Relaxed structures: Cd4STe3

In Cd4STe3, one Te atom in 12 (site 2 of 2) was replaced by As or Bi. All runs used one cell of 32 atoms, in which the atoms and the lattice relaxed.

As substituting for Te (site 2 of 2) in Cd4STe3 (Amm2), 1 in 12, relaxed in r2SCAN:
{"group": "Imm2", "cell": {"a": 9.026, "b": 17.884, "c": 12.72}, "sites": [["As", "2a", 0, 0, 0.3706], ["Cd", "4c", 0.2305, 0, 0.7562], ["Cd", "4c", 0.2493, 0.5, 0.77], ["Cd", "4d", 0, 0.1155, 0.4914], ["Cd", "4d", 0, 0.1258, 0.9855], ["Cd", "4d", 0, 0.3755, 0.5038], ["Cd", "4d", 0, 0.3769, 0.9853], ["Cd", "8e", 0.2317, 0.2502, 0.7571], ["S", "2a", 0, 0, 0.8762], ["S", "2b", 0, 0.5, 0.8744], ["S", "4d", 0, 0.2505, 0.8761], ["Te", "2b", 0, 0.5, 0.3709], ["Te", "4d", 0, 0.2493, 0.3735], ["Te", "8e", 0.2457, 0.1231, 0.1266], ["Te", "8e", 0.2497, 0.1252, 0.6224]]}

As substituting for Te (site 2 of 2) in Cd4STe3 (Amm2), 1 in 12, relaxed in PBEsol:
{"group": "Imm2", "cell": {"a": 8.936, "b": 17.688, "c": 12.6}, "sites": [["As", "2a", 0, 0, 0.37], ["Cd", "4c", 0.2304, 0, 0.7562], ["Cd", "4c", 0.2483, 0.5, 0.7697], ["Cd", "4d", 0, 0.1154, 0.4919], ["Cd", "4d", 0, 0.1259, 0.9854], ["Cd", "4d", 0, 0.3754, 0.5035], ["Cd", "4d", 0, 0.3768, 0.9856], ["Cd", "8e", 0.2317, 0.2504, 0.7572], ["S", "2a", 0, 0, 0.8763], ["S", "2b", 0, 0.5, 0.8745], ["S", "4d", 0, 0.2506, 0.8762], ["Te", "2b", 0, 0.5, 0.3706], ["Te", "4d", 0, 0.249, 0.3734], ["Te", "8e", 0.2456, 0.123, 0.1264], ["Te", "8e", 0.2498, 0.1254, 0.6226]]}

Bi substituting for Te (site 2 of 2) in Cd4STe3 (Amm2), 1 in 12, relaxed in r2SCAN:
{"group": "Imm2", "cell": {"a": 9.097, "b": 17.813, "c": 12.897}, "sites": [["Bi", "2a", 0, 0, 0.3657], ["Cd", "4c", 0.2313, 0.5, 0.7565], ["Cd", "4c", 0.2328, 0, 0.7603], ["Cd", "4d", 0, 0.1185, 0.5132], ["Cd", "4d", 0, 0.1259, 0.985], ["Cd", "4d", 0, 0.3705, 0.4954], ["Cd", "4d", 0, 0.3766, 0.9849], ["Cd", "8e", 0.2321, 0.2532, 0.7586], ["S", "2a", 0, 0, 0.8756], ["S", "2b", 0, 0.5, 0.8744], ["S", "4d", 0, 0.2516, 0.8751], ["Te", "2b", 0, 0.5, 0.3726], ["Te", "4d", 0, 0.2408, 0.372], ["Te", "8e", 0.2424, 0.374, 0.1286], ["Te", "8e", 0.2497, 0.1251, 0.1194]]}

Bi substituting for Te (site 2 of 2) in Cd4STe3 (Amm2), 1 in 12, relaxed in PBEsol:
{"group": "Imm2", "cell": {"a": 9.009, "b": 17.617, "c": 12.768}, "sites": [["Bi", "2a", 0, 0, 0.3649], ["Cd", "4c", 0.2299, 0.5, 0.7563], ["Cd", "4c", 0.2328, 0, 0.7604], ["Cd", "4d", 0, 0.1182, 0.5136], ["Cd", "4d", 0, 0.1258, 0.9849], ["Cd", "4d", 0, 0.3702, 0.4953], ["Cd", "4d", 0, 0.3764, 0.985], ["Cd", "8e", 0.2322, 0.2532, 0.7589], ["S", "2a", 0, 0, 0.8756], ["S", "2b", 0, 0.5, 0.8746], ["S", "4d", 0, 0.2514, 0.8752], ["Te", "2b", 0, 0.5, 0.3726], ["Te", "4d", 0, 0.2403, 0.372], ["Te", "8e", 0.242, 0.3739, 0.1286], ["Te", "8e", 0.2497, 0.1251, 0.1194]]}
